Relaxed structures: BaSrMgWO6

One point defect at a time was put into BaSrMgWO6: Sr vacancy; Mg-on-W antisite; Sr-on-W antisite. The perfect cell has 40 atoms. Its lattice was held, and the atoms relaxed.

A neutral Sr vacancy in BaSrMgWO6 (F-43m), 40-atom cell, relaxed in PBE (VASP):
{"group": "P-43m", "cell": {"a": 8.103}, "sites": [["Ba", "1b", 0.5, 0.5, 0.5], ["Ba", "3d", 0, 0, 0.5], ["Mg", "4e", 0.2481, 0.2481, 0.2481], ["O", "12i", 0.0119, 0.2582, 0.7418], ["O", "12i", 0.2516, 0.2516, 0.5089], ["Sr", "3c", 0, 0.5, 0.5], ["W", "4e", 0.2475, 0.2475, 0.7525]]}

A neutral Mg-on-W antisite in BaSrMgWO6 (F-43m), 40-atom cell, spin-polarized, relaxed in PBE (VASP):
{"group": "P-43m", "cell": {"a": 8.103}, "sites": [["Ba", "4e", 0.2484, 0.2484, 0.7516], ["Mg", "1a", 0, 0, 0], ["Mg", "1b", 0.5, 0.5, 0.5], ["Mg", "3d", 0, 0, 0.5], ["O", "6f", 0, 0, 0.2506], ["O", "6g", 0.2391, 0.5, 0.5], ["O", "12h", 0, 0.2603, 0.5], ["Sr", "4e", 0.2438, 0.2438, 0.2438], ["W", "3c", 0, 0.5, 0.5]]}

A neutral Sr-on-W antisite in BaSrMgWO6 (F-43m), 40-atom cell, spin-polarized, relaxed in PBE (VASP):
40
Lattice="0 0 -8.1025 0 -8.1025 0 -8.1025 0 0" pbc="T T T"
W -4.021 -4.133 -8.07
Mg -0.039 -4.049 -8.074
O -5.996 -3.912 -8.088
O -3.913 -2.203 -8.088
Mg -4.106 -0.004 -8.081
O -2.128 -4.386 -7.922
O -5.934 -0.478 -7.604
Ba -6.108 -6.126 -6.065
O -4.122 -4.103 -6.127
Ba -2.022 -1.985 -6.11
O -3.802 -8.005 -5.953
O -8.034 -3.954 -6.003
O -0.505 -7.847 -5.931
Sr -2.125 -6.018 -5.911
Sr -5.959 -2.187 -5.941
O -5.976 -0.037 -4.28
Mg -0.018 -8.091 -4.068
O -1.958 -3.997 -4.142
W -0.017 -3.979 -4.08
O -8.082 -2.066 -4.058
O -4.072 -1.951 -4.091
O -4.013 -6.152 -4.013
O -0.048 -5.908 -4.045
O -6.166 -4.053 -3.973
Mg -4.048 -4.047 -4.029
W -4.049 -0.005 -4.035
O -2.135 -0.078 -3.772
O -7.538 -7.88 -2.224
O -4.304 -8.087 -2.121
Sr -6.001 -5.971 -2.121
Ba -1.995 -6.047 -2.054
O -0.111 -3.992 -2.123
Ba -6.101 -2.023 -1.957
Sr -2.167 -2.018 -2.048
O -3.955 -4.049 -1.918
O -2.223 -8.09 -0.483
O -0.366 -2.21 -0.425
O -7.51 -5.851 -0.194
O -4.296 -6.021 -0.056
Sr -8.083 -8.075 -0.015
